Relaxed structures: La2CoAuC

In La2CoAuC, every Au atom was replaced by Li, Ni or Pt. Each began in the structure of La2CoAuC, and the atoms and the lattice relaxed within its symmetry.

La2CoAuC (P4/mmm), relaxed in optB88-vdW (VASP):
{"group": "P4/mmm", "cell": {"a": 5.354, "c": 3.663}, "sites": [["Au", "1c", 0.5, 0.5, 0], ["C", "1b", 0, 0, 0.5], ["Co", "1a", 0, 0, 0], ["La", "2e", 0, 0.5, 0.5]]}

La2CoAuC (P4/mmm), relaxed in r2SCAN+rVV10 (our DFT code):
{"group": "P4/mmm", "cell": {"a": 5.344, "c": 3.62}, "sites": [["Au", "1c", 0.5, 0.5, 0], ["C", "1b", 0, 0, 0.5], ["Co", "1a", 0, 0, 0], ["La", "2e", 0, 0.5, 0.5]]}

La2CoLiC (P4/mmm), relaxed in PBEsol (our DFT code):
{"group": "P4/mmm", "cell": {"a": 5.298, "c": 3.625}, "sites": [["C", "1b", 0, 0, 0.5], ["Co", "1a", 0, 0, 0], ["La", "2e", 0, 0.5, 0.5], ["Li", "1c", 0.5, 0.5, 0]]}

La2CoLiC (P4/mmm), relaxed in optB88-vdW (VASP):
{"group": "P4/mmm", "cell": {"a": 5.356, "c": 3.666}, "sites": [["C", "1b", 0, 0, 0.5], ["Co", "1a", 0, 0, 0], ["La", "2e", 0, 0.5, 0.5], ["Li", "1c", 0.5, 0.5, 0]]}

La2CoLiC (P4/mmm), relaxed in r2SCAN+rVV10 (our DFT code):
{"group": "P4/mmm", "cell": {"a": 5.365, "c": 3.63}, "sites": [["C", "1b", 0, 0, 0.5], ["Co", "1a", 0, 0, 0], ["La", "2e", 0, 0.5, 0.5], ["Li", "1c", 0.5, 0.5, 0]]}

La2CoLiC (P4/mmm), relaxed in HSE06 (our DFT code):
{"group": "P4/mmm", "cell": {"a": 5.36, "c": 3.628}, "sites": [["C", "1b", 0, 0, 0.5], ["Co", "1a", 0, 0, 0], ["La", "2e", 0, 0.5, 0.5], ["Li", "1c", 0.5, 0.5, 0]]}

La2CoNiC (P4/mmm), unstable to distortion according to a learned potential, relaxed in PBEsol (our DFT code):
{"group": "P4/mmm", "cell": {"a": 5.185, "c": 3.558}, "sites": [["C", "1b", 0, 0, 0.5], ["Co", "1a", 0, 0, 0], ["La", "2e", 0, 0.5, 0.5], ["Ni", "1c", 0.5, 0.5, 0]]}

La2CoNiC (P4/mmm), unstable to distortion according to a learned potential, relaxed in optB88-vdW (VASP):
{"group": "P4/mmm", "cell": {"a": 5.249, "c": 3.603}, "sites": [["C", "1b", 0, 0, 0.5], ["Co", "1a", 0, 0, 0], ["La", "2e", 0, 0.5, 0.5], ["Ni", "1c", 0.5, 0.5, 0]]}

La2CoNiC (P4/mmm), unstable to distortion according to a learned potential, relaxed in r2SCAN+rVV10 (our DFT code):
{"group": "P4/mmm", "cell": {"a": 5.242, "c": 3.562}, "sites": [["C", "1b", 0, 0, 0.5], ["Co", "1a", 0, 0, 0], ["La", "2e", 0, 0.5, 0.5], ["Ni", "1c", 0.5, 0.5, 0]]}

La2CoNiC (P4/mmm), unstable to distortion according to a learned potential, relaxed in HSE06 (our DFT code):
{"group": "P4/mmm", "cell": {"a": 5.248, "c": 3.567}, "sites": [["C", "1b", 0, 0, 0.5], ["Co", "1a", 0, 0, 0], ["La", "2e", 0, 0.5, 0.5], ["Ni", "1c", 0.5, 0.5, 0]]}

La2CoPtC (P4/mmm), relaxed in PBEsol (our DFT code):
{"group": "P4/mmm", "cell": {"a": 5.227, "c": 3.581}, "sites": [["C", "1b", 0, 0, 0.5], ["Co", "1a", 0, 0, 0], ["La", "2e", 0, 0.5, 0.5], ["Pt", "1c", 0.5, 0.5, 0]]}

La2CoPtC (P4/mmm), relaxed in optB88-vdW (VASP):
{"group": "P4/mmm", "cell": {"a": 5.291, "c": 3.628}, "sites": [["C", "1b", 0, 0, 0.5], ["Co", "1a", 0, 0, 0], ["La", "2e", 0, 0.5, 0.5], ["Pt", "1c", 0.5, 0.5, 0]]}

La2CoPtC (P4/mmm), relaxed in r2SCAN+rVV10 (our DFT code):
{"group": "P4/mmm", "cell": {"a": 5.278, "c": 3.586}, "sites": [["C", "1b", 0, 0, 0.5], ["Co", "1a", 0, 0, 0], ["La", "2e", 0, 0.5, 0.5], ["Pt", "1c", 0.5, 0.5, 0]]}

La2CoPtC (P4/mmm), relaxed in HSE06 (our DFT code):
{"group": "P4/mmm", "cell": {"a": 5.289, "c": 3.589}, "sites": [["C", "1b", 0, 0, 0.5], ["Co", "1a", 0, 0, 0], ["La", "2e", 0, 0.5, 0.5], ["Pt", "1c", 0.5, 0.5, 0]]}

La2CoPtC (P4/mmm), held on the lattice of La2CoAuC, spin-polarized, relaxed in r2SCAN (our DFT code):
{"group": "P4/mmm", "cell": {"a": 5.369, "c": 3.632}, "sites": [["C", "1b", 0, 0, 0.5], ["Co", "1a", 0, 0, 0], ["La", "2e", 0, 0.5, 0.5], ["Pt", "1c", 0.5, 0.5, 0]]}

La2CoPtC (P4/mmm), held on the lattice of La2CoAuC, spin-polarized, relaxed in PBEsol (our DFT code):
{"group": "P4/mmm", "cell": {"a": 5.29, "c": 3.615}, "sites": [["C", "1b", 0, 0, 0.5], ["Co", "1a", 0, 0, 0], ["La", "2e", 0, 0.5, 0.5], ["Pt", "1c", 0.5, 0.5, 0]]}

La2CoPtC (P4/mmm), held on the lattice of La2CoAuC, spin-polarized, relaxed in optB88-vdW (VASP):
{"group": "P4/mmm", "cell": {"a": 5.354, "c": 3.663}, "sites": [["C", "1b", 0, 0, 0.5], ["Co", "1a", 0, 0, 0], ["La", "2e", 0, 0.5, 0.5], ["Pt", "1c", 0.5, 0.5, 0]]}

La2CoPtC (P4/mmm), held on the lattice of La2CoAuC, spin-polarized, relaxed in r2SCAN+rVV10 (our DFT code):
{"group": "P4/mmm", "cell": {"a": 5.344, "c": 3.62}, "sites": [["C", "1b", 0, 0, 0.5], ["Co", "1a", 0, 0, 0], ["La", "2e", 0, 0.5, 0.5], ["Pt", "1c", 0.5, 0.5, 0]]}

La2CoPtC (P4/mmm), held on the lattice of La2CoAuC, spin-polarized, relaxed in HSE06 (our DFT code) (doubtful):
{"group": "P4/mmm", "cell": {"a": 5.366, "c": 3.617}, "sites": [["C", "1b", 0, 0, 0.5], ["Co", "1a", 0, 0, 0], ["La", "2e", 0, 0.5, 0.5], ["Pt", "1c", 0.5, 0.5, 0]]}
